Relaxed structures: Ti2Nb2WRu3

The Nb and Ti atoms of Ti2Nb2WRu3 were arranged in different patterns on the sites that they share. All patterns used one cell of 16 atoms with 8 of these sites, and the atoms and the lattice relaxed.

Ti2Nb2WRu3 (P4mm), P4mm order with 17% unlike pairs, relaxed in r2SCAN:
{"group": "P4mm", "cell": {"a": 3.131, "c": 12.601}, "sites": [["Nb", "1a", 0, 0, 0.1214], ["Nb", "1a", 0, 0, 0.3798], ["Ru", "1b", 0.5, 0.5, 0.2546], ["Ru", "1b", 0.5, 0.5, 0.5045], ["Ru", "1b", 0.5, 0.5, 0.7443], ["Ti", "1a", 0, 0, 0.6297], ["Ti", "1a", 0, 0, 0.8696], ["W", "1b", 0.5, 0.5, 0.9961]]}

Ti2Nb2WRu3 (P4mm), P4mm order with 17% unlike pairs, relaxed in PBEsol:
{"group": "P4mm", "cell": {"a": 3.111, "c": 12.508}, "sites": [["Nb", "1a", 0, 0, 0.1216], ["Nb", "1a", 0, 0, 0.38], ["Ru", "1b", 0.5, 0.5, 0.2541], ["Ru", "1b", 0.5, 0.5, 0.5052], ["Ru", "1b", 0.5, 0.5, 0.7447], ["Ti", "1a", 0, 0, 0.6294], ["Ti", "1a", 0, 0, 0.8696], ["W", "1b", 0.5, 0.5, 0.9955]]}

Ti2Nb2WRu3 (I4mm), relaxed in PBEsol:
{"group": "I4mm", "cell": {"a": 4.4, "c": 25.02}, "sites": [["Nb", "2a", 0, 0, 0.0622], ["Nb", "2a", 0, 0, 0.1882], ["Nb", "2a", 0, 0, 0.4372], ["Nb", "2a", 0, 0, 0.812], ["Ru", "4b", 0, 0.5, 0.1276], ["Ru", "4b", 0, 0.5, 0.2501], ["Ru", "4b", 0, 0.5, 0.3723], ["Ti", "2a", 0, 0, 0.3125], ["Ti", "2a", 0, 0, 0.5638], ["Ti", "2a", 0, 0, 0.6872], ["Ti", "2a", 0, 0, 0.9367], ["W", "4b", 0, 0.5, 0.5]]}

Ti2Nb2WRu3 (P4mm), P4mm order with 33% unlike pairs, relaxed in r2SCAN:
{"group": "P4mm", "cell": {"a": 3.131, "c": 12.597}, "sites": [["Nb", "1a", 0, 0, 0.1258], ["Nb", "1a", 0, 0, 0.6244], ["Ru", "1b", 0.5, 0.5, 0.2579], ["Ru", "1b", 0.5, 0.5, 0.4971], ["Ru", "1b", 0.5, 0.5, 0.7473], ["Ti", "1a", 0, 0, 0.375], ["Ti", "1a", 0, 0, 0.874], ["W", "1b", 0.5, 0.5, 0.9985]]}

Ti2Nb2WRu3 (P4mm), P4mm order with 33% unlike pairs, relaxed in PBEsol:
{"group": "P4mm", "cell": {"a": 3.11, "c": 12.504}, "sites": [["Nb", "1a", 0, 0, 0.126], ["Nb", "1a", 0, 0, 0.6242], ["Ru", "1b", 0.5, 0.5, 0.2578], ["Ru", "1b", 0.5, 0.5, 0.4966], ["Ru", "1b", 0.5, 0.5, 0.7479], ["Ti", "1a", 0, 0, 0.3753], ["Ti", "1a", 0, 0, 0.874], ["W", "1b", 0.5, 0.5, 0.9981]]}

Ti2Nb2WRu3 (P4/mmm), relaxed in r2SCAN:
{"group": "P4/mmm", "cell": {"a": 3.131, "c": 12.635}, "sites": [["Nb", "2g", 0, 0, 0.3714], ["Ru", "1d", 0.5, 0.5, 0.5], ["Ru", "2h", 0.5, 0.5, 0.251], ["Ti", "2g", 0, 0, 0.1222], ["W", "1c", 0.5, 0.5, 0]]}

Ti2Nb2WRu3 (P4/mmm), relaxed in PBEsol:
{"group": "P4/mmm", "cell": {"a": 3.108, "c": 12.555}, "sites": [["Nb", "2g", 0, 0, 0.3715], ["Ru", "1d", 0.5, 0.5, 0.5], ["Ru", "2h", 0.5, 0.5, 0.2499], ["Ti", "2g", 0, 0, 0.1224], ["W", "1c", 0.5, 0.5, 0]]}
